Relaxed structures: WMoN2

In WMoN2, one N atom in 16 was replaced by C or S. All runs used one cell of 32 atoms, in which the atoms and the lattice relaxed.

S substituting for N in WMoN2 (P63/mmc), 1 in 16, relaxed in PBEsol (VASP):
{"group": "P3m1", "cell": {"a": 5.731, "c": 11.483}, "sites": [["Mo", "1b", "1/3", "2/3", 0.5016], ["Mo", "1b", "1/3", "2/3", 0.9992], ["Mo", "3d", 0.3328, 0.1664, 0.9992], ["Mo", "3d", 0.3551, 0.1776, 0.5059], ["N", "1a", 0, 0, 0.1279], ["N", "1c", "2/3", "1/3", 0.6399], ["N", "1c", "2/3", "1/3", 0.8705], ["N", "3d", 0.0052, 0.5026, 0.1253], ["N", "3d", 0.1664, 0.3327, 0.869], ["N", "3d", 0.168, 0.336, 0.632], ["N", "3d", 0.5021, 0.0042, 0.3659], ["S", "1a", 0, 0, 0.3814], ["W", "1b", "1/3", "2/3", 0.2491], ["W", "1b", "1/3", "2/3", 0.7513], ["W", "3d", 0.332, 0.166, 0.7521], ["W", "3d", 0.3426, 0.1713, 0.2437]]}
